Relaxed structures: Pb2ZrGeO6

The amount of N in Pb2ZrGeO6 was varied, by putting it in place of one O atom (site 3 of 3) in cells of 20 and 10 atoms. In each cell the atoms and the lattice relaxed.

Pb2ZrGeO6 (I4mm), relaxed in PBEsol (GPAW):
{"group": "I4mm", "cell": {"a": 5.628, "c": 7.975}, "sites": [["Ge", "2a", 0, 0, 0.0201], ["O", "2a", 0, 0, 0.2556], ["O", "2a", 0, 0, 0.776], ["O", "8c", 0.2398, 0.2398, 0.008], ["Pb", "4b", 0, 0.5, 0.2919], ["Zr", "2a", 0, 0, 0.523]]}

N substituting for O (site 3 of 3) in Pb2ZrGeO6 (I4mm), 8.33% N, spin-polarized, relaxed in PBEsol (GPAW):
20
Lattice="3.9651 3.9651 0 -3.9651 3.9651 0 0 0 8.099" pbc="T T T"
Zr -1.983 3.965 1.799
Ge 1.983 3.965 1.832
O 1.983 2.069 1.951
O 0.086 3.965 1.951
O 3.879 3.965 1.951
O 1.983 5.862 1.951
Pb 0 1.983 3.681
Pb 0 5.948 3.681
O 1.983 3.965 3.843
N -1.983 3.965 4.021
Ge -1.983 3.965 5.932
Zr 1.983 3.965 5.883
O -1.983 2.054 6.053
O -3.894 3.965 6.053
O -0.072 3.965 6.053
O -1.983 5.876 6.053
Pb 0 1.983 7.738
Pb 0 5.948 7.738
O -1.983 3.965 7.885
O 1.983 3.965 8.054

N substituting for O (site 3 of 3) in Pb2ZrGeO6 (I4mm), 16.7% N, spin-polarized, relaxed in PBEsol (GPAW):
10
Lattice="-3.8208 -3.8208 0 3.8208 -3.8208 0 -3.8208 0 4.6174" pbc="T T T"
O -1.91 -3.821 0.048
Ge 1.91 -3.821 1.841
Zr -1.91 -3.821 1.945
O -1.91 -5.839 2.38
O -3.928 -3.821 2.38
O 0.108 -3.821 2.38
O -1.91 -1.803 2.38
Pb -3.821 -5.731 4.008
Pb -3.821 -1.91 4.008
N -1.91 -3.821 4.58
